Relaxed structures: Sc6InN7

Shear strain was applied to Sc6InN7 between [010] and [100]. The strain is the decrease of the right angle between them, in hundredths of a radian. Indices refer to the conventional cell of the ordered crystal (C2/m). On the cubic axes of the simpler crystal in which Sc and In aren't told apart, [010] is of the type <100> and [100] is of the type <210>. Only the atoms relaxed in the strained cells.

Sc6InN7 (C2/m), +2.25% shear strain between [010] and [100], relaxed in PBE (Quantum ESPRESSO):
{"group": "P-1", "cell": {"a": 4.535, "b": 5.517, "c": 7.182, "alpha": 97.38, "beta": 90.18, "gamma": 112.97}, "sites": [["In", "1d", 0.5, 0, 0], ["N", "1a", 0, 0, 0], ["N", "2i", 0.1423, 0.2851, 0.4245], ["N", "2i", 0.2773, 0.5537, 0.8532], ["N", "2i", 0.4266, 0.8537, 0.2959], ["Sc", "2i", 0.0716, 0.1424, 0.7134], ["Sc", "2i", 0.2156, 0.4295, 0.1441], ["Sc", "2i", 0.357, 0.7143, 0.5706]]}

Sc6InN7 (C2/m), +4.5% shear strain between [010] and [100], relaxed in PBE (Quantum ESPRESSO):
{"group": "P-1", "cell": {"a": 4.535, "b": 5.471, "c": 7.182, "alpha": 97.37, "beta": 90.36, "gamma": 111.88}, "sites": [["In", "1d", 0.5, 0, 0], ["N", "1a", 0, 0, 0], ["N", "2i", 0.1421, 0.2852, 0.4245], ["N", "2i", 0.2777, 0.5537, 0.8532], ["N", "2i", 0.4264, 0.8536, 0.296], ["Sc", "2i", 0.0721, 0.1424, 0.7134], ["Sc", "2i", 0.2165, 0.4295, 0.1441], ["Sc", "2i", 0.3568, 0.7143, 0.5706]]}

Sc6InN7 (C2/m), +6.75% shear strain between [010] and [100], relaxed in PBE (Quantum ESPRESSO):
{"group": "P-1", "cell": {"a": 4.537, "b": 5.425, "c": 7.182, "alpha": 97.36, "beta": 90.54, "gamma": 110.79}, "sites": [["In", "1d", 0.5, 0, 0], ["N", "1a", 0, 0, 0], ["N", "2i", 0.1418, 0.2853, 0.4245], ["N", "2i", 0.2781, 0.5537, 0.8533], ["N", "2i", 0.4262, 0.8536, 0.296], ["Sc", "2i", 0.0726, 0.1426, 0.7134], ["Sc", "2i", 0.2174, 0.4294, 0.1441], ["Sc", "2i", 0.3566, 0.7142, 0.5705]]}
